Relaxed structures: HfTaTi2Se8

One point defect at a time was put into HfTaTi2Se8: Se vacancy (site 4 of 8); Se interstitial; H interstitial. The perfect cell has 36 atoms. Its lattice was held, and the atoms relaxed.

A neutral Se vacancy (site 4 of 8) in HfTaTi2Se8 (Cm), 36-atom cell, relaxed in r2SCAN+D3(BJ):
35
Lattice="6.8877 -5.3704 0.0213 6.8877 5.3704 0.0213 1.2554 -5.3704 11.0823" pbc="T T T"
Hf 6.755 -1.85 0.083
Hf 6.755 1.85 0.083
Se 4.888 -3.593 0.248
Se 4.888 3.593 0.248
Se 4.911 0 0.319
Se 7.278 -5.37 2.606
Se 7.261 -1.786 2.613
Se 7.261 1.786 2.613
Ti 5.425 -3.651 2.777
Ti 12.313 -1.72 2.799
Ti 5.399 0 2.868
Se 10.489 0 3.036
Se 10.509 -3.568 3.145
Se 3.621 -1.803 3.124
Se 6.045 -3.666 5.291
Se 12.933 -1.705 5.312
Se 5.782 0 5.356
Ti 11.2 -3.299 5.52
Ti 4.312 -2.071 5.499
Ti 4.078 -5.37 5.556
Se 2.287 -3.536 5.729
Se 9.175 -1.834 5.751
Se 4.735 -5.37 8.047
Se 11.328 -3.612 8.017
Se 4.44 -1.759 7.996
Ta 2.721 -3.852 8.228
Ta 9.609 -1.519 8.25
Se 7.571 0 8.45
Se 7.823 -7.122 8.453
Se 7.823 -3.619 8.453
Ta 9.602 -5.37 8.703
Se 10.006 -8.956 10.831
Se 10.006 -1.785 10.831
Se 10.041 -5.37 11.05
Hf 14.999 -5.37 11.087

A neutral Se vacancy (site 4 of 8) in HfTaTi2Se8 (Cm), 36-atom cell, relaxed in rVV10:
35
Lattice="6.9314 -5.4397 0.0003 6.9314 5.4397 0.0003 1.2292 -5.4397 11.2035" pbc="T T T"
Hf 6.796 -1.868 0.103
Hf 6.796 1.868 0.103
Se 4.913 -3.648 0.228
Se 4.913 3.648 0.228
Se 4.921 0 0.303
Se 7.345 -5.44 2.623
Se 7.315 -1.804 2.651
Se 7.315 1.804 2.651
Ti 5.456 -3.706 2.804
Ti 12.387 -1.734 2.804
Ti 5.389 0 2.922
Se 10.526 0 3.024
Se 10.536 -3.603 3.134
Se 3.605 -1.837 3.134
Se 6.094 -3.724 5.357
Se 13.025 -1.716 5.358
Se 5.795 0 5.42
Ti 11.242 -3.314 5.536
Ti 4.311 -2.125 5.536
Ti 4.093 -5.44 5.584
Se 2.23 -3.59 5.745
Se 9.161 -1.849 5.745
Se 11.425 -3.683 8.083
Se 4.493 -1.757 8.083
Se 4.697 -5.44 8.173
Ta 2.742 -3.77 8.252
Ta 9.673 -1.67 8.253
Se 7.794 -7.208 8.526
Se 7.794 -3.671 8.526
Se 7.671 0 8.494
Ta 9.606 -5.44 8.772
Se 10.06 -9.059 10.92
Se 10.06 -1.821 10.92
Se 10.094 -5.44 11.145
Hf 8.159 0 11.153

A neutral Se interstitial in HfTaTi2Se8 (Cm), 36-atom cell, relaxed in r2SCAN+D3(BJ):
37
Lattice="6.8877 -5.3704 0.0213 6.8877 5.3704 0.0213 1.2554 -5.3704 11.0823" pbc="T T T"
Hf 6.852 -5.273 0.029
Hf 6.995 1.924 0.037
Hf 6.549 -1.619 0.074
Se 4.892 -3.641 0.369
Se 5.005 3.58 0.369
Se 4.253 -0.511 1.173
Se 7.361 -5.395 2.645
Se 7.322 -1.825 2.626
Se 7.3 1.714 2.611
Ti 12.409 -1.82 2.91
Ti 5.533 -3.697 2.98
Se 10.581 -0.042 3.071
Se 10.591 -3.561 3.22
Ti 5.616 -0.11 3.194
Se 3.676 -1.955 3.309
Se 5.99 -3.641 5.42
Se 12.873 -1.8 5.395
Ti 11.109 -3.59 5.595
Se 6.013 -0.029 5.595
Ti 10.992 -0.037 5.557
Ti 4.193 -1.852 5.705
Se 9.17 -1.807 5.707
Se 9.24 -5.398 5.796
Se 2.28 -3.606 5.76
Se 4.494 -5.357 7.965
Se 11.506 -3.566 8.176
Se 4.611 -1.818 8.221
Ta 9.624 -1.827 8.187
Ta 9.667 -5.367 8.258
Se 7.806 -3.554 8.328
Ta 2.669 -3.512 8.27
Se 7.732 -7.151 8.414
Se 7.733 0.001 8.496
Se 6.303 -4.951 10.279
Se 10.053 -1.716 10.75
Se 9.926 -8.828 10.874
Se 9.96 -5.414 10.872

A neutral Se interstitial in HfTaTi2Se8 (Cm), 36-atom cell, relaxed in rVV10:
37
Lattice="6.9314 -5.4397 0.0003 6.9314 5.4397 0.0003 1.2292 -5.4397 11.2035" pbc="T T T"
Hf 6.888 -5.328 0.005
Hf 7.065 1.958 0.036
Hf 6.609 -1.633 0.068
Se 4.903 -3.671 0.349
Se 5.021 3.621 0.346
Se 4.257 -0.486 1.201
Se 7.352 1.734 2.637
Se 7.413 -5.465 2.664
Se 7.392 -1.862 2.654
Ti 12.471 -1.846 2.905
Ti 5.55 -3.769 3.013
Se 10.611 -0.044 3.054
Se 10.609 -3.597 3.215
Ti 5.666 -0.15 3.23
Se 3.66 -1.998 3.337
Se 12.954 -1.829 5.42
Se 6.028 -3.694 5.476
Ti 11.169 -3.639 5.601
Ti 11.029 -0.039 5.586
Se 9.181 -1.829 5.721
Se 6.057 -0.031 5.656
Se 9.258 -5.473 5.812
Se 2.247 -3.658 5.807
Ti 4.201 -1.881 5.761
Se 4.507 -5.425 8.037
Se 11.588 -3.613 8.236
Ta 9.671 -1.866 8.226
Ta 9.712 -5.418 8.297
Se 4.635 -1.839 8.311
Se 7.812 -3.597 8.378
Ta 2.646 -3.536 8.354
Se 7.73 -7.236 8.475
Se 7.739 0 8.564
Se 6.317 -5.013 10.376
Se 10.101 -1.727 10.837
Se 9.98 -8.942 10.977
Se 10.018 -5.483 10.969

A neutral H interstitial in HfTaTi2Se8 (Cm), 36-atom cell, relaxed in r2SCAN+D3(BJ):
37
Lattice="6.8877 -5.3704 0.0213 6.8877 5.3704 0.0213 1.2554 -5.3704 11.0823" pbc="T T T"
Hf 6.902 -1.786 0.049
Hf 6.902 1.786 0.049
Se 5.01 -3.583 0.302
Se 5.001 0 0.289
Se 5.01 3.583 0.302
H 1.396 0 1.639
Se 7.328 -1.778 2.64
Se 7.328 1.778 2.64
Se 7.33 -5.37 2.828
Ti 5.439 -3.481 2.864
Ti 12.326 -1.889 2.885
Ti 5.493 0 2.862
Se 3.648 -1.769 3.044
Se 10.597 0 3.043
Se 10.535 -3.601 3.065
Se 5.935 -3.567 5.336
Se 12.823 -1.804 5.358
Se 5.942 0 5.357
Ti 4.144 -5.37 5.496
Ti 4.126 -1.766 5.543
Ti 11.014 -3.604 5.564
Se 2.272 -3.583 5.724
Se 9.159 -1.788 5.745
Se 9.167 -5.37 5.767
Se 4.589 -5.37 8.046
Se 11.502 -3.581 8.1
Se 4.615 -1.789 8.079
Ta 2.754 -3.543 8.193
Ta 9.642 -1.828 8.214
Ta 9.62 -5.37 8.27
Se 7.742 0 8.436
Se 7.747 -7.155 8.472
Se 7.747 -3.586 8.472
Se 10.075 -8.959 10.819
Se 10.093 -5.37 10.84
Se 10.075 -1.782 10.819
Hf 8.128 0 10.987

A neutral H interstitial in HfTaTi2Se8 (Cm), 36-atom cell, relaxed in rVV10:
37
Lattice="6.9314 -5.4397 0.0003 6.9314 5.4397 0.0003 1.2292 -5.4397 11.2035" pbc="T T T"
Hf 6.947 -1.813 0.042
Hf 6.947 1.813 0.042
Se 5.031 -3.636 0.289
Se 5.013 0 0.272
Se 5.031 3.636 0.289
H 1.329 0 1.622
Se 7.385 -1.802 2.662
Se 7.385 1.802 2.662
Se 7.384 -5.44 2.883
Ti 5.46 -3.533 2.896
Ti 12.391 -1.907 2.897
Ti 5.516 0 2.881
Se 10.625 0 3.038
Se 10.573 -3.644 3.06
Se 3.642 -1.795 3.06
Se 5.978 -3.612 5.395
Se 12.909 -1.828 5.395
Se 5.985 0 5.412
Ti 4.156 -5.44 5.546
Ti 11.067 -3.66 5.591
Ti 4.136 -1.779 5.59
Se 9.194 -5.44 5.797
Se 2.248 -3.625 5.764
Se 9.179 -1.815 5.765
Se 4.614 -5.44 8.129
Se 11.583 -3.631 8.169
Se 4.651 -1.809 8.169
Ta 9.651 -5.44 8.347
Ta 2.762 -3.568 8.257
Ta 9.693 -1.872 8.257
Se 7.75 -7.244 8.54
Se 7.75 -3.636 8.54
Se 7.751 0 8.464
Se 10.125 -9.075 10.915
Se 10.146 -5.44 10.946
Se 10.125 -1.804 10.915
Hf 8.148 0 11.02
